Relaxed structures: CaMg5La4

Films of CaMg5La4 were cut with (110) or (101) faces. Each has the bulk's composition, and bare surfaces. Indices refer to the conventional cell of the ordered crystal (P4/mmm). On the cubic axes of the simpler crystal in which Ca and La aren't told apart, (110) is of the type {110} and (101) is of the type {510}. The in-plane lattice was held at the bulk's, and all atoms relaxed.

CaMg5La4 (P4/mmm), relaxed in PBEsol:
{"group": "P4/mmm", "cell": {"a": 3.932, "c": 19.402}, "sites": [["Ca", "1a", 0, 0, 0], ["La", "2g", 0, 0, 0.202], ["La", "2g", 0, 0, 0.3999], ["Mg", "1d", 0.5, 0.5, 0.5], ["Mg", "2h", 0.5, 0.5, 0.1009], ["Mg", "2h", 0.5, 0.5, 0.3003]]}

CaMg5La4 (P4/mmm), relaxed in r2SCAN+D3(BJ):
{"group": "P4/mmm", "cell": {"a": 3.964, "c": 19.598}, "sites": [["Ca", "1a", 0, 0, 0], ["La", "2g", 0, 0, 0.2014], ["La", "2g", 0, 0, 0.3989], ["Mg", "1d", 0.5, 0.5, 0.5], ["Mg", "2h", 0.5, 0.5, 0.0993], ["Mg", "2h", 0.5, 0.5, 0.3]]}

The (110) surface of CaMg5La4 (P4/mmm), 11.1 Å film, relaxed in r2SCAN:
40
Lattice="19.7855 0 0 0 5.649 0 0 0 21.3415" pbc="T T F"
Ca 0 2.824 6.291
La 4.109 2.824 6.38
La 7.935 2.824 6.359
La 11.85 2.824 6.359
La 15.676 2.824 6.38
Mg 5.994 0 6.632
Mg 9.893 0 6.643
Mg 13.791 0 6.632
Mg 2.075 0 6.684
Mg 17.71 0 6.684
Mg 2.012 2.824 9.006
Mg 17.774 2.824 9.006
Mg 5.997 2.824 9.086
Mg 9.893 2.824 9.072
Mg 13.789 2.824 9.086
Ca 0 0 9.391
La 3.999 0 9.46
La 7.931 0 9.469
La 11.855 0 9.469
La 15.786 0 9.46
La 3.999 2.824 11.881
La 7.931 2.824 11.872
La 11.855 2.824 11.872
La 15.786 2.824 11.881
Ca 0 2.824 11.95
Mg 2.012 0 12.336
Mg 5.997 0 12.256
Mg 9.893 0 12.269
Mg 13.789 0 12.256
Mg 17.774 0 12.336
Mg 2.075 2.824 14.658
Mg 5.994 2.824 14.71
Mg 9.893 2.824 14.698
Mg 13.791 2.824 14.71
Mg 17.71 2.824 14.658
La 4.109 0 14.961
La 7.935 0 14.982
La 11.85 0 14.982
La 15.676 0 14.961
Ca 0 0 15.05

The (110) surface of CaMg5La4 (P4/mmm), 11.1 Å film, relaxed in PBEsol:
40
Lattice="19.4003 0 0 0 5.5614 0 0 0 21.3415" pbc="T T F"
Ca 0 2.781 6.37
La 4.037 2.781 6.507
La 7.794 2.781 6.482
La 11.606 2.781 6.482
La 15.363 2.781 6.507
Mg 2.04 0 6.698
Mg 5.876 0 6.654
Mg 9.7 0 6.651
Mg 13.524 0 6.654
Mg 17.36 0 6.698
Mg 1.969 2.781 9.089
Mg 17.432 2.781 9.089
Mg 5.879 2.781 9.184
Mg 9.7 2.781 9.18
Mg 13.521 2.781 9.184
Ca 0 0 9.375
La 3.908 0 9.438
La 7.778 0 9.427
La 11.623 0 9.427
La 15.492 0 9.438
La 3.908 2.781 11.904
La 7.778 2.781 11.915
La 11.623 2.781 11.915
La 15.492 2.781 11.904
Ca 0 2.781 11.966
Mg 5.879 0 12.157
Mg 9.7 0 12.161
Mg 13.521 0 12.157
Mg 1.969 0 12.253
Mg 17.432 0 12.253
Mg 2.04 2.781 14.643
Mg 17.36 2.781 14.643
Mg 5.876 2.781 14.687
Mg 9.7 2.781 14.691
Mg 13.524 2.781 14.687
La 4.037 0 14.834
La 15.363 0 14.834
La 7.794 0 14.86
La 11.606 0 14.86
Ca 0 0 14.972

The (101) surface of CaMg5La4 (P4/mmm), 15.4 Å film, relaxed in r2SCAN:
40
Lattice="20.1846 0 0 0 3.9944 0 0 0 27.6441" pbc="T T F"
Mg 2.056 1.997 6.406
La 11.59 0 6.777
Mg 5.398 1.997 7.153
La 15.38 0 7.253
Ca 19.508 0 7.838
Mg 8.901 1.997 7.771
La 3.143 0 8.86
Mg 13.24 1.997 8.913
Mg 17.069 1.997 9.379
La 6.798 0 9.642
La 10.707 0 10.133
Mg 0.781 1.997 10.349
La 14.78 0 11.169
Mg 4.524 1.997 11.262
Ca 18.604 0 11.762
Mg 8.471 1.997 11.869
Mg 12.303 1.997 12.488
La 2.239 0 12.828
La 6.16 0 13.511
Mg 16.417 1.997 13.481
La 10.043 0 14.133
Mg 19.971 1.997 14.163
La 13.964 0 14.816
Mg 3.901 1.997 15.156
Mg 7.733 1.997 15.775
Ca 17.784 0 15.882
Mg 11.679 1.997 16.382
La 1.424 0 16.475
Mg 15.423 1.997 17.295
La 5.496 0 17.511
La 9.405 0 18.002
Mg 19.319 1.997 18.265
Mg 2.963 1.997 18.731
La 13.061 0 18.784
Ca 16.88 0 19.806
Mg 7.302 1.997 19.873
La 0.824 0 20.391
Mg 10.805 1.997 20.491
La 4.614 0 20.867
Mg 14.147 1.997 21.238

The (101) surface of CaMg5La4 (P4/mmm), 15.4 Å film, relaxed in PBEsol:
40
Lattice="19.7948 0 0 0 3.9325 0 0 0 27.6441" pbc="T T F"
Mg 2.017 1.966 6.501
La 11.421 0 6.869
La 15.057 0 7.346
Mg 5.327 1.966 7.251
Ca 19.122 0 7.902
Mg 8.762 1.966 7.861
La 3.087 0 8.928
Mg 12.979 1.966 9.017
Mg 16.73 1.966 9.455
La 6.691 0 9.701
La 10.489 0 10.221
Mg 0.769 1.966 10.375
La 14.506 0 11.21
Mg 4.455 1.966 11.292
Ca 18.253 0 11.793
Mg 8.284 1.966 11.912
Mg 12.096 1.966 12.524
La 2.192 0 12.815
La 6.032 0 13.528
Mg 16.082 1.966 13.48
La 9.858 0 14.116
Mg 19.604 1.966 14.164
La 13.699 0 14.829
Mg 3.795 1.966 15.12
Mg 7.607 1.966 15.733
Ca 17.432 0 15.851
La 1.384 0 16.434
Mg 11.435 1.966 16.352
Mg 15.122 1.966 17.269
La 5.402 0 17.423
La 9.2 0 17.943
Mg 18.955 1.966 18.189
Mg 2.912 1.966 18.627
La 12.804 0 18.716
Ca 16.563 0 19.742
Mg 7.129 1.966 19.783
La 0.833 0 20.298
Mg 10.564 1.966 20.393
La 4.469 0 20.775
Mg 13.874 1.966 21.143

The (101) surface of CaMg5La4 (P4/mmm), 15.4 Å film, relaxed in r2SCAN+D3(BJ):
40
Lattice="19.9888 0 0 0 3.9642 0 0 0 27.6441" pbc="T T F"
Mg 2.054 1.982 6.416
La 11.491 0 6.808
Mg 5.37 1.982 7.165
La 15.246 0 7.263
Mg 8.799 1.982 7.779
Ca 19.325 0 7.862
La 3.12 0 8.877
Mg 13.139 1.982 8.952
Mg 16.902 1.982 9.407
La 6.73 0 9.67
La 10.603 0 10.136
Mg 0.783 1.982 10.372
La 14.647 0 11.209
Mg 4.464 1.982 11.281
Ca 18.429 0 11.763
Mg 8.401 1.982 11.882
Mg 12.169 1.982 12.484
La 2.21 0 12.854
La 6.102 0 13.507
Mg 16.285 1.982 13.489
La 9.945 0 14.137
Mg 19.75 1.982 14.155
La 13.836 0 14.79
Mg 3.878 1.982 15.16
Mg 7.645 1.982 15.762
Ca 17.606 0 15.881
La 1.399 0 16.435
Mg 11.583 1.982 16.363
Mg 15.264 1.982 17.272
La 5.444 0 17.508
La 9.317 0 17.974
Mg 19.133 1.982 18.237
Mg 2.908 1.982 18.692
La 12.926 0 18.767
Ca 16.71 0 19.782
Mg 7.248 1.982 19.865
La 0.8 0 20.381
Mg 10.676 1.982 20.479
La 4.556 0 20.836
Mg 13.992 1.982 21.228
